Relaxed structures: Ag2Cu3InSn2

Shear strain was applied to Ag2Cu3InSn2 between [001] and [010]. The strain is the decrease of the right angle between them, in hundredths of a radian. Indices refer to the conventional cell of the ordered crystal (Pm). Only the atoms relaxed in the strained cells.

Ag2Cu3InSn2 (Pm), unstable to distortion according to a learned potential, relaxed in r2SCAN (VASP):
{"group": "Pm", "cell": {"a": 5.37, "b": 4.186, "c": 6.447, "beta": 96.81}, "sites": [["Ag", "1a", 0.7082, 0, 0.1786], ["Ag", "1b", 0.8009, 0.5, 0.8921], ["Cu", "1a", 0.5195, 0, 0.7499], ["Cu", "1b", 0.0076, 0.5, 0.3154], ["Cu", "1b", 0.2678, 0.5, 0.7657], ["In", "1a", 0.1983, 0, 0.0684], ["Sn", "1a", 0.9895, 0, 0.5961], ["Sn", "1b", 0.5081, 0.5, 0.4338]]}

Ag2Cu3InSn2 (Pm), unstable to distortion according to a learned potential, relaxed in PBE (VASP):
{"group": "Pm", "cell": {"a": 5.445, "b": 4.213, "c": 6.54, "beta": 96.17}, "sites": [["Ag", "1a", 0.6992, 0, 0.1754], ["Ag", "1b", 0.8038, 0.5, 0.888], ["Cu", "1a", 0.5244, 0, 0.7461], ["Cu", "1b", 0.0008, 0.5, 0.307], ["Cu", "1b", 0.2793, 0.5, 0.7875], ["In", "1a", 0.192, 0, 0.0689], ["Sn", "1a", 0.9995, 0, 0.5898], ["Sn", "1b", 0.501, 0.5, 0.4372]]}

Ag2Cu3InSn2 (Pm), +1.5% shear strain between [001] and [010], relaxed in r2SCAN (VASP):
8
Lattice="6.4452 0.0483 0.0407 0.0314 4.1873 0.0002 0.6049 0.0043 5.3357" pbc="T T T"
Sn 3.88 4.214 0.081
Ag 5.885 2.142 1.099
Ag 1.359 4.193 1.564
Cu 5.126 0.044 2.595
Sn 3.108 2.11 2.643
Cu 5.394 2.133 3.938
In 0.927 0.011 4.28
Cu 2.648 2.112 5.308

Ag2Cu3InSn2 (Pm), +1.5% shear strain between [001] and [010], relaxed in PBE (VASP):
8
Lattice="6.5413 0.0486 0.0045 0.0319 4.2136 0 0.5835 0.0043 5.4121" pbc="T T T"
Sn 3.89 4.24 0.006
Ag 5.939 2.155 1.066
Ag 1.354 4.221 1.629
Cu 5.159 0.045 2.578
Sn 3.167 2.127 2.702
Cu 5.588 2.149 3.904
In 0.954 4.22 4.374
Cu 2.607 2.124 5.409

Ag2Cu3InSn2 (Pm), +3% shear strain between [001] and [010], relaxed in r2SCAN (VASP):
8
Lattice="6.4452 0.0966 0.0407 0.0628 4.1873 0.0004 0.6049 0.0086 5.3357" pbc="T T T"
Sn 3.912 4.241 0.082
Ag 5.9 2.19 1.098
Ag 1.391 4.199 1.564
Cu 5.131 0.087 2.595
Sn 3.121 2.126 2.643
Cu 5.407 2.172 3.937
In 0.928 0.024 4.28
Cu 2.663 2.131 5.307

Ag2Cu3InSn2 (Pm), +3% shear strain between [001] and [010], relaxed in PBE (VASP):
8
Lattice="6.5413 0.0973 0.0045 0.0638 4.2136 0 0.5835 0.0086 5.4121" pbc="T T T"
Sn 3.922 4.266 0.007
Ag 5.955 2.202 1.066
Ag 1.388 4.227 1.628
Cu 5.163 0.09 2.578
Sn 3.182 2.147 2.702
Cu 5.601 2.193 3.904
In 0.985 4.227 4.373
Cu 2.62 2.141 5.408

Ag2Cu3InSn2 (Pm), +4.5% shear strain between [001] and [010], relaxed in r2SCAN (VASP):
8
Lattice="6.4452 0.145 0.0407 0.0942 4.1873 0.0006 0.6049 0.0128 5.3357" pbc="T T T"
Sn 3.945 4.268 0.084
Ag 5.915 2.237 1.098
Ag 1.423 4.206 1.564
Cu 5.139 0.13 2.596
Sn 3.132 2.14 2.643
Cu 5.418 2.211 3.936
In 0.93 0.038 4.28
Cu 2.676 2.151 5.306

Ag2Cu3InSn2 (Pm), +4.5% shear strain between [001] and [010], relaxed in PBE (VASP):
8
Lattice="6.5413 0.1459 0.0045 0.0956 4.2136 0.0001 0.5835 0.0129 5.4121" pbc="T T T"
Sn 3.954 4.292 0.007
Ag 5.971 2.249 1.065
Ag 1.422 4.234 1.628
Cu 5.169 0.135 2.578
Sn 3.197 2.165 2.703
Cu 5.615 2.236 3.903
In 0.921 0.021 4.374
Cu 2.633 2.158 5.407
